Relaxed structures: Rh3PtTe8

One point defect at a time was put into Rh3PtTe8: Rh vacancy (site 1 of 2); Rh-on-Te antisite (site 1 of 3); B interstitial. The perfect cell has 36 atoms. Its lattice was held, and the atoms relaxed.

Rh3PtTe8 (C2/m), relaxed in r2SCAN:
{"group": "C2/m", "cell": {"a": 10.916, "b": 7.959, "c": 8.779, "beta": 128.17}, "sites": [["Pt", "2a", 0, 0, 0], ["Rh", "2b", 0, 0.5, 0], ["Rh", "4f", 0.25, 0.25, 0.5], ["Te", "4i", 0.0429, 0.5, 0.334], ["Te", "4i", 0.0457, 0, 0.3387], ["Te", "8j", 0.208, 0.2534, 0.1684]]}

Rh3PtTe8 (C2/m), relaxed in PBEsol:
{"group": "C2/m", "cell": {"a": 10.448, "b": 7.911, "c": 8.621, "beta": 127.28}, "sites": [["Pt", "2a", 0, 0, 0], ["Rh", "2b", 0, 0.5, 0], ["Rh", "4f", 0.25, 0.25, 0.5], ["Te", "4i", 0.0382, 0.5, 0.333], ["Te", "4i", 0.0415, 0, 0.3388], ["Te", "8j", 0.2133, 0.2541, 0.1697]]}

A neutral Rh vacancy (site 1 of 2) in Rh3PtTe8 (C2/m), 36-atom cell, relaxed in r2SCAN:
{"group": "C2/m", "cell": {"a": 10.916, "b": 23.878, "c": 8.779, "beta": 128.17}, "sites": [["Pt", "2a", 0, 0, 0], ["Pt", "4g", 0, 0.3304, 0], ["Rh", "4f", 0.25, 0.25, 0.5], ["Rh", "4g", 0, 0.1666, 0], ["Rh", "8j", 0.2356, 0.4179, 0.4917], ["Te", "4i", 0.0322, 0.5, 0.3651], ["Te", "4i", 0.0542, 0, 0.3452], ["Te", "8j", 0.0409, 0.3311, 0.3367], ["Te", "8j", 0.0498, 0.1642, 0.3417], ["Te", "8j", 0.1796, 0.4221, 0.1521], ["Te", "8j", 0.2054, 0.0851, 0.1663], ["Te", "8j", 0.2092, 0.2478, 0.1687]]}

A neutral Rh vacancy (site 1 of 2) in Rh3PtTe8 (C2/m), 36-atom cell, relaxed in PBEsol:
{"group": "C2/m", "cell": {"a": 10.448, "b": 23.732, "c": 8.621, "beta": 127.28}, "sites": [["Pt", "2a", 0, 0, 0], ["Pt", "4g", 0, 0.3342, 0], ["Rh", "4f", 0.25, 0.25, 0.5], ["Rh", "4g", 0, 0.1675, 0], ["Rh", "8j", 0.2466, 0.4172, 0.4981], ["Te", "4i", 0.0374, 0.5, 0.3622], ["Te", "4i", 0.0428, 0, 0.339], ["Te", "8j", 0.0361, 0.1648, 0.3311], ["Te", "8j", 0.0405, 0.3324, 0.3392], ["Te", "8j", 0.2101, 0.0855, 0.1672], ["Te", "8j", 0.2135, 0.2495, 0.1707], ["Te", "8j", 0.2152, 0.4177, 0.1735]]}

A neutral Rh-on-Te antisite (site 1 of 3) in Rh3PtTe8 (C2/m), 36-atom cell, relaxed in r2SCAN:
36
Lattice="5.4768 0 6.9132 -5.4389 0 6.8908 5.4578 -11.9389 0.0112" pbc="T T T"
Te 1.198 -1.966 1.205
Te 4.101 -7.942 2.314
Rh -1.446 0 2.532
Rh 5.375 -9.94 3.508
Rh -0.083 -1.999 3.497
Te 1.386 -7.965 4.617
Te 6.781 -7.973 4.566
Te 1.323 -3.966 4.555
Te 1.24 0 4.57
Te -1.348 -5.974 5.739
Te 4.11 -5.965 5.75
Te 4.188 -1.972 5.729
Te 4.075 -9.976 5.791
Te -1.383 -1.963 5.78
Pt 5.469 -7.975 6.929
Rh 0 -7.948 6.898
Pt 0.011 -3.964 6.918
Rh 5.458 -3.991 6.909
Rh -0.011 0 6.915
Pt 5.319 0 7.046
Te 6.887 -9.993 8.025
Te 1.429 -1.946 8.014
Te 1.217 -9.973 8.107
Te 1.366 -5.998 8.065
Te 6.824 -5.941 8.076
Te 4.12 -3.997 9.216
Te -1.312 0 9.231
Te 4.178 -8.023 9.297
Te -1.28 -3.916 9.285
Rh 0.152 -1.937 10.34
Rh 5.61 -10.002 10.351
Rh 5.486 -5.992 10.367
Rh 0.028 -5.947 10.356
Te 1.945 0 10.905
Te 1.405 -3.974 11.519
Te 4.207 -9.967 12.631

A neutral Rh-on-Te antisite (site 1 of 3) in Rh3PtTe8 (C2/m), 36-atom cell, relaxed in PBEsol:
36
Lattice="5.2271 0 6.8585 -5.2209 0 6.86 5.224 -11.8659 -0.0008" pbc="T T T"
Te 1.21 -1.96 1.193
Te 3.882 -7.893 2.281
Rh -1.466 0 2.46
Rh 0.006 -5.943 3.433
Rh 5.128 -9.889 3.453
Rh -0.096 -1.976 3.454
Te 6.535 -7.937 4.524
Te 1.311 -3.929 4.525
Te 1.22 0 4.539
Te 1.348 -7.922 4.583
Te 3.856 -9.919 5.737
Te -1.338 -5.935 5.699
Te 3.886 -5.931 5.698
Te 3.938 -1.968 5.682
Te -1.368 -1.947 5.738
Rh -0.013 -7.899 6.852
Pt 5.242 -7.94 6.882
Rh 5.211 -3.967 6.852
Pt 0.018 -3.926 6.882
Rh -0.022 0 6.878
Pt 5.103 0 6.964
Te 6.663 -9.982 8.009
Te 1.345 -5.97 8.021
Te 6.569 -5.896 8.02
Te 1.439 -1.884 8.01
Te 1.213 -9.905 8.052
Te 3.885 -3.973 9.141
Te 3.929 -7.955 9.219
Te -1.294 -3.911 9.219
Te -1.353 0 9.161
Rh 5.307 -9.938 10.28
Rh 0.009 -5.923 10.292
Rh 0.083 -1.927 10.28
Te 1.792 0 10.924
Te 1.352 -3.944 11.442
Te 3.942 -9.898 12.541

A neutral B interstitial in Rh3PtTe8 (C2/m), 36-atom cell, relaxed in r2SCAN:
37
Lattice="5.4768 0 6.9132 -5.4389 0 6.8908 5.4578 -11.9389 0.0112" pbc="T T T"
Te 1.435 -2.018 1.21
Te 4.217 -7.956 2.282
Te -1.285 0 2.351
Rh 0.1 -5.962 3.417
Rh 5.504 -9.963 3.514
Rh 0.047 -1.976 3.503
Te 1.422 -7.979 4.552
Te 6.909 -7.947 4.566
Te 1.452 -3.992 4.555
Te 1.28 0 4.787
Te 3.996 -9.734 5.597
Te -1.462 -2.205 5.586
Te -1.227 -6.019 5.724
Te 4.231 -5.92 5.735
Te 4.211 -2.022 5.785
Rh 0.138 -7.958 6.884
Pt 5.513 -7.992 6.892
Rh 5.596 -3.981 6.895
Pt 0.056 -3.947 6.881
Pt -5.353 0 6.921
Rh -1.843 0 6.918
B 0.303 0 6.943
Te 6.766 -10.098 8.019
Te 1.465 -5.949 8.039
Te 1.308 -1.841 8.008
Te 1.454 -9.921 8.112
Te 6.923 -5.99 8.051
Te 4.192 -7.956 9.246
Te -1.266 -3.983 9.235
Te 4.236 -3.983 9.184
Te -1.457 0 9.505
Rh 0.119 -5.976 10.319
Rh 0.049 -1.963 10.342
Rh 5.507 -9.976 10.353
Te 1.441 -3.96 11.454
Te 1.442 0 11.467
Te 4.23 -9.917 12.687

A neutral B interstitial in Rh3PtTe8 (C2/m), 36-atom cell, relaxed in PBEsol:
37
Lattice="5.2271 0 6.8585 -5.2209 0 6.86 5.224 -11.8659 -0.0008" pbc="T T T"
Te 1.417 -2.019 1.198
Te 3.98 -7.923 2.252
Te -1.274 0 2.336
Rh 0.082 -5.909 3.395
Rh 5.279 -9.912 3.475
Rh 0.055 -1.953 3.475
Te 1.382 -7.903 4.525
Te 6.66 -7.903 4.522
Te 1.436 -3.963 4.523
Te 1.257 0 4.778
Te 3.801 -9.679 5.551
Te -1.423 -2.187 5.552
Te -1.239 -5.977 5.684
Te 3.985 -5.889 5.683
Te 3.963 -2.011 5.725
Rh 0.103 -7.912 6.837
Pt 5.283 -7.939 6.845
Rh 5.327 -3.954 6.837
Pt 0.059 -3.927 6.846
Pt -5.14 0 6.883
Rh -1.905 0 6.875
B 0.248 0 6.91
Te 6.509 -10.039 7.968
Te 1.433 -5.936 7.997
Te 6.657 -5.93 7.996
Te 1.285 -1.827 7.969
Te 1.42 -9.847 8.057
Te 3.983 -3.943 9.111
Te 3.959 -7.899 9.181
Te -1.265 -3.967 9.182
Te -1.436 0 9.446
Rh 5.261 -9.905 10.28
Rh 0.085 -5.957 10.255
Rh 0.037 -1.961 10.281
Te 1.385 -3.963 11.384
Te 1.414 0 11.384
Te 3.966 -9.855 12.584
